Relaxed structures: CuSn3O4

Biaxial strain was applied to CuSn3O4 in the (001) plane. Positive strain is tensile. Indices refer to the conventional cell of the ordered crystal (P4mm). The atoms and the rest of the lattice relaxed, so that the only stress is the imposed one.

CuSn3O4 (P4mm), +1% biaxial strain in the (001) plane, relaxed in rev-vdW-DF2 (VASP):
{"group": "P4mm", "cell": {"a": 3.883, "c": 8.956}, "sites": [["Cu", "1b", 0.5, 0.5, 0.9342], ["O", "2c", 0, 0.5, 0.5054], ["O", "2c", 0, 0.5, 0.9713], ["Sn", "1a", 0, 0, 0.0977], ["Sn", "1a", 0, 0, 0.6366], ["Sn", "1b", 0.5, 0.5, 0.3783]]}

CuSn3O4 (P4mm), +2% biaxial strain in the (001) plane, relaxed in rev-vdW-DF2 (VASP):
{"group": "P4mm", "cell": {"a": 3.921, "c": 8.85}, "sites": [["Cu", "1b", 0.5, 0.5, 0.9349], ["O", "2c", 0, 0.5, 0.5063], ["O", "2c", 0, 0.5, 0.9698], ["Sn", "1a", 0, 0, 0.0957], ["Sn", "1a", 0, 0, 0.6378], ["Sn", "1b", 0.5, 0.5, 0.3794]]}

CuSn3O4 (P4mm), +3% biaxial strain in the (001) plane, relaxed in rev-vdW-DF2 (VASP):
{"group": "P4mm", "cell": {"a": 3.96, "c": 8.751}, "sites": [["Cu", "1b", 0.5, 0.5, 0.9356], ["O", "2c", 0, 0.5, 0.5073], ["O", "2c", 0, 0.5, 0.9683], ["Sn", "1a", 0, 0, 0.0936], ["Sn", "1a", 0, 0, 0.639], ["Sn", "1b", 0.5, 0.5, 0.3806]]}

CuSn3O4 (P4mm), +3% biaxial strain in the (001) plane, other dimensions held, relaxed in rev-vdW-DF2 (VASP):
{"group": "P4mm", "cell": {"a": 3.96, "c": 9.064}, "sites": [["Cu", "1b", 0.5, 0.5, 0.9393], ["O", "2c", 0, 0.5, 0.5053], ["O", "2c", 0, 0.5, 0.9715], ["Sn", "1a", 0, 0, 0.0928], ["Sn", "1a", 0, 0, 0.6324], ["Sn", "1b", 0.5, 0.5, 0.3819]]}
